Relaxed structures: SnAs

Films of SnAs with (10-10) faces were cut to different thicknesses. Each has the bulk's composition, and bare surfaces. The in-plane lattice was held at the bulk's, and all atoms relaxed.

SnAs (P63/mmc), relaxed in r2SCAN:
{"group": "P6_3/mmc", "cell": {"a": 3.993, "c": 7.014}, "sites": [["As", "2c", "1/3", "2/3", 0.25], ["Sn", "2a", 0, 0, 0]]}

SnAs (P63/mmc), relaxed in r2SCAN+D3(BJ):
{"group": "P6_3/mmc", "cell": {"a": 3.964, "c": 6.985}, "sites": [["As", "2c", "1/3", "2/3", 0.25], ["Sn", "2a", 0, 0, 0]]}

The (10-10) surface of SnAs (P63/mmc), 3.4 Å film, relaxed in r2SCAN:
4
Lattice="3.9934 0 0 0 7.0143 0 0 0 15.2855" pbc="T T F"
As 0 1.754 6.827
Sn 1.997 0 7.643
Sn 1.997 3.507 7.643
As 0 5.261 8.458

The (10-10) surface of SnAs (P63/mmc), 3.4 Å film, relaxed in PBEsol:
4
Lattice="3.9582 0 0 0 6.9945 0 0 0 15.2855" pbc="T T F"
As 0 1.749 6.81
Sn 1.979 0 7.643
Sn 1.979 3.497 7.643
As 0 5.246 8.476

The (10-10) surface of SnAs (P63/mmc), 3.4 Å film, relaxed in r2SCAN+D3(BJ):
4
Lattice="3.9645 0 0 0 6.9854 0 0 0 15.2855" pbc="T T F"
As 0 1.746 6.794
Sn 1.982 0 7.643
Sn 1.982 3.493 7.643
As 0 5.239 8.491

The (10-10) surface of SnAs (P63/mmc), 6.9 Å film, relaxed in r2SCAN:
8
Lattice="3.9934 0 0 0 7.0143 0 0 0 18.7136" pbc="T T F"
As 0 1.754 6.533
Sn 1.997 0.198 7.802
Sn 1.997 3.309 7.802
As 0 5.261 8.55
As 1.997 1.754 10.164
Sn 0 3.705 10.912
Sn 0 6.817 10.912
As 1.997 5.261 12.181

The (10-10) surface of SnAs (P63/mmc), 6.9 Å film, relaxed in PBEsol:
8
Lattice="3.9582 0 0 0 6.9945 0 0 0 18.7136" pbc="T T F"
As 0 1.749 6.576
Sn 1.979 0.195 7.839
Sn 1.979 3.302 7.839
As 0 5.246 8.51
As 1.979 1.749 10.203
Sn 0 3.693 10.875
Sn 0 6.799 10.875
As 1.979 5.246 12.138

The (10-10) surface of SnAs (P63/mmc), 6.9 Å film, relaxed in r2SCAN+D3(BJ):
8
Lattice="3.9645 0 0 0 6.9854 0 0 0 18.7136" pbc="T T F"
As 0 1.746 6.523
Sn 1.982 0.192 7.794
Sn 1.982 3.301 7.794
As 0 5.239 8.562
As 1.982 1.746 10.151
Sn 0 3.684 10.919
Sn 0 6.794 10.919
As 1.982 5.239 12.191

The (10-10) surface of SnAs (P63/mmc), 10.3 Å film, relaxed in r2SCAN:
12
Lattice="3.9934 0 0 0 7.0143 0 0 0 22.1418" pbc="T T F"
As 0 1.754 6.465
Sn 1.997 0.158 7.715
Sn 1.997 3.35 7.715
As 0 5.261 8.652
As 1.997 1.754 9.991
Sn 0 0 11.071
Sn 0 3.507 11.071
As 1.997 5.261 12.151
As 0 1.754 13.489
Sn 1.997 3.665 14.427
Sn 1.997 6.857 14.427
As 0 5.261 15.677

The (10-10) surface of SnAs (P63/mmc), 10.3 Å film, relaxed in PBEsol:
12
Lattice="3.9582 0 0 0 6.9945 0 0 0 22.1418" pbc="T T F"
As 0 1.749 6.506
Sn 1.979 0.15 7.748
Sn 1.979 3.347 7.748
As 0 5.246 8.669
As 1.979 1.749 10.013
Sn 0 0 11.071
Sn 0 3.497 11.071
As 1.979 5.246 12.128
As 0 1.749 13.473
Sn 1.979 3.648 14.394
Sn 1.979 6.844 14.394
As 0 5.246 15.636

The (10-10) surface of SnAs (P63/mmc), 10.3 Å film, relaxed in r2SCAN+D3(BJ):
12
Lattice="3.9645 0 0 0 6.9854 0 0 0 22.1418" pbc="T T F"
As 0 1.746 6.471
Sn 1.982 0.153 7.723
Sn 1.982 3.34 7.723
As 0 5.239 8.667
As 1.982 1.746 9.994
Sn 0 0 11.071
Sn 0 3.493 11.071
As 1.982 5.239 12.148
As 0 1.746 13.474
Sn 1.982 3.645 14.419
Sn 1.982 6.833 14.419
As 0 5.239 15.671

The (10-10) surface of SnAs (P63/mmc), 13.7 Å film, relaxed in r2SCAN:
16
Lattice="3.9934 0 0 0 7.0143 0 0 0 25.57" pbc="T T F"
As 0 1.754 6.435
Sn 1.997 0.164 7.709
Sn 1.997 3.343 7.709
As 0 5.261 8.654
As 1.997 1.754 9.972
Sn 0 3.54 11.05
Sn 0 6.982 11.05
As 1.997 5.261 12.21
As 0 1.754 13.36
Sn 1.997 0.032 14.52
Sn 1.997 3.475 14.52
As 0 5.261 15.598
As 1.997 1.754 16.916
Sn 0 3.671 17.861
Sn 0 6.85 17.861
As 1.997 5.261 19.135

The (10-10) surface of SnAs (P63/mmc), 13.7 Å film, relaxed in PBEsol:
16
Lattice="3.9582 0 0 0 6.9945 0 0 0 25.57" pbc="T T F"
As 0 1.749 6.487
Sn 1.979 0.158 7.756
Sn 1.979 3.339 7.756
As 0 5.246 8.683
As 1.979 1.749 10.012
Sn 0 3.533 11.062
Sn 0 6.958 11.062
As 1.979 5.246 12.219
As 0 1.749 13.351
Sn 1.979 0.036 14.508
Sn 1.979 3.461 14.508
As 0 5.246 15.558
As 1.979 1.749 16.887
Sn 0 3.655 17.814
Sn 0 6.836 17.814
As 1.979 5.246 19.083

The (10-10) surface of SnAs (P63/mmc), 13.7 Å film, relaxed in r2SCAN+D3(BJ):
16
Lattice="3.9645 0 0 0 6.9854 0 0 0 25.57" pbc="T T F"
As 0 1.746 6.454
Sn 1.982 0.159 7.729
Sn 1.982 3.334 7.729
As 0 5.239 8.679
As 1.982 1.746 9.987
Sn 0 3.524 11.061
Sn 0 6.954 11.061
As 1.982 5.239 12.216
As 0 1.746 13.354
Sn 1.982 0.031 14.509
Sn 1.982 3.461 14.509
As 0 5.239 15.583
As 1.982 1.746 16.891
Sn 0 3.652 17.841
Sn 0 6.827 17.841
As 1.982 5.239 19.116
